Relaxed structures: Mn2SCl2

In Mn2SCl2, one Mn atom in 12 was replaced by Cr or Fe. All runs used one cell of 30 atoms, in which the atoms and the lattice relaxed.

Mn2SCl2 (C2/m), spin-polarized, relaxed in r2SCAN+rVV10:
{"group": "C2/m", "cell": {"a": 6.308, "b": 3.652, "c": 8.795, "beta": 90.1}, "sites": [["Cl", "4i", 0.168, 0.5, 0.672], ["Mn", "4i", 0.1645, 0.5, 0.1699], ["S", "2a", 0, 0, 0]]}

Mn2SCl2 (C2/m), spin-polarized, relaxed in rVV10:
{"group": "C2/m", "cell": {"a": 6.338, "b": 3.673, "c": 8.765, "beta": 90.17}, "sites": [["Cl", "4i", 0.1686, 0.5, 0.6688], ["Mn", "4i", 0.1627, 0.5, 0.1712], ["S", "2a", 0, 0, 0]]}

Cr substituting for Mn in Mn2SCl2 (C2/m), 1 in 12, spin-polarized, relaxed in r2SCAN+rVV10:
30
Lattice="3.6824 -6.2946 0.0255 -1.8578 -3.1199 -8.7967 7.3009 6.2578 0.0187" pbc="T T T"
S 1.81 -3.139 -8.778
S 1.817 -9.334 -8.728
S 3.614 -6.309 -8.729
Cr 1.838 -7.315 -7.324
Mn -0.034 -4.151 -7.286
Mn 3.638 -4.179 -7.279
Mn 7.3 -4.17 -7.266
Mn 1.8 -1.04 -7.253
Mn 5.455 -1.016 -7.293
Cl 1.817 -5.328 -5.941
Cl 5.476 -5.211 -5.873
Cl 3.662 -2.089 -5.886
Cl 7.355 -2.033 -5.922
Cl 5.432 1.063 -5.885
Cl 0.077 -2.141 -5.85
Cl 3.672 -4.21 -2.863
Cl 1.836 -1.045 -2.88
Cl 7.296 2.031 -2.887
Cl 3.652 2.075 -2.87
Cl 5.493 -1.1 -2.844
Cl 9.163 -1.075 -2.838
Mn 7.33 -2.129 -1.457
Mn 1.829 1.027 -1.484
Mn 5.48 1.012 -1.467
Mn 9.133 1.037 -1.453
Mn 7.297 4.135 -1.52
Mn 3.646 -2.135 -1.448
S 7.319 -0.024 0.03
S 5.46 3.133 0.015
S 9.059 3.162 -0.016

Cr substituting for Mn in Mn2SCl2 (C2/m), 1 in 12, spin-polarized, relaxed in rVV10:
30
Lattice="3.7023 -6.3256 0.0182 -1.8705 -3.1469 -8.7711 7.3429 6.29 0.0282" pbc="T T T"
S 1.824 -9.361 -8.693
S 3.635 -6.354 -8.696
S 1.819 -3.168 -8.747
Cr 1.847 -7.34 -7.305
Mn 7.345 -4.18 -7.25
Mn -0.058 -4.136 -7.257
Mn 3.656 -4.206 -7.244
Mn 1.821 -1.045 -7.21
Mn 5.481 -1.017 -7.247
Cl 1.815 -5.353 -5.904
Cl 7.4 -2.039 -5.873
Cl 5.513 -5.238 -5.835
Cl 0.075 -2.14 -5.797
Cl 3.684 -2.108 -5.837
Cl 5.456 1.07 -5.837
Cl 3.685 -4.235 -2.884
Cl 1.851 -1.058 -2.887
Cl 5.517 -1.116 -2.853
Cl 7.333 1.993 -2.932
Cl 3.666 2.084 -2.883
Cl 9.234 -1.083 -2.848
Mn 7.356 4.071 -1.586
Mn 7.386 -2.136 -1.477
Mn 1.835 1.018 -1.489
Mn 5.499 1.004 -1.464
Mn 3.674 -2.182 -1.415
Mn 9.182 1.04 -1.444
S 7.362 -0.019 0.031
S 5.491 3.149 0.011
S 9.089 3.184 -0.008

Fe substituting for Mn in Mn2SCl2 (C2/m), 1 in 12, spin-polarized, relaxed in r2SCAN+rVV10:
30
Lattice="3.6491 -6.2908 0.0015 -1.8213 -3.1414 -8.7892 7.2819 6.2813 0.0016" pbc="T T T"
S 1.832 -9.396 -8.768
S 0.009 -6.283 -8.786
S 3.628 -6.304 -8.784
S 5.468 -3.152 -8.782
S 1.825 -3.144 -8.787
S 3.644 0.005 -8.779
Fe 1.825 -7.337 -7.354
Mn 0.005 -4.176 -7.283
Mn 3.638 -4.189 -7.291
Mn 7.291 -4.167 -7.275
Mn 1.797 -1.032 -7.281
Mn 5.481 -1.042 -7.284
Cl 1.82 -5.31 -5.937
Cl 5.464 -5.225 -5.892
Cl -0.026 -2.08 -5.922
Cl 3.636 -2.095 -5.901
Cl 7.325 -2.061 -5.914
Cl 5.459 1.056 -5.895
Cl 3.643 -4.206 -2.895
Cl 1.811 -1.059 -2.884
Cl 5.475 -1.063 -2.885
Cl 9.121 -1.065 -2.87
Cl 3.648 2.086 -2.889
Cl 7.286 2.082 -2.887
Mn 3.645 -2.111 -1.498
Mn 7.29 -2.12 -1.483
Mn 1.827 1.038 -1.504
Mn 5.467 1.033 -1.483
Mn 9.104 1.036 -1.487
Mn 7.285 4.167 -1.479

Fe substituting for Mn in Mn2SCl2 (C2/m), 1 in 12, spin-polarized, relaxed in rVV10:
30
Lattice="3.6665 -6.3247 0.0005 -1.8281 -3.1586 -8.7541 7.3255 6.3203 -0.0036" pbc="T T T"
S 1.833 -3.159 -8.752
S 5.506 -3.165 -8.754
S 1.844 -9.448 -8.726
S 3.674 0.007 -8.75
Fe 1.839 -7.392 -7.327
Mn 3.664 -4.187 -7.257
Mn 0.011 -4.183 -7.238
Mn 7.333 -4.173 -7.235
Mn 1.792 -1.022 -7.239
Mn 5.534 -1.038 -7.243
Cl 1.84 -5.341 -5.899
Cl -0.012 -2.093 -5.856
Cl 3.659 -2.092 -5.859
Cl 7.358 -2.074 -5.855
Cl 5.5 1.073 -5.853
Cl 5.495 -5.244 -5.848
Cl 3.657 -4.233 -2.917
Cl 1.811 -1.065 -2.894
Cl 5.505 -1.066 -2.9
Cl 9.175 -1.071 -2.884
Cl 3.67 2.092 -2.913
Cl 7.325 2.092 -2.915
Mn 3.665 -2.128 -1.511
Mn 7.33 -2.144 -1.49
Mn 1.839 1.046 -1.513
Mn 5.495 1.038 -1.483
Mn 9.148 1.043 -1.506
Mn 7.325 4.172 -1.485
S 1.838 -3.159 -0.002
S 5.484 -3.172 -0.005
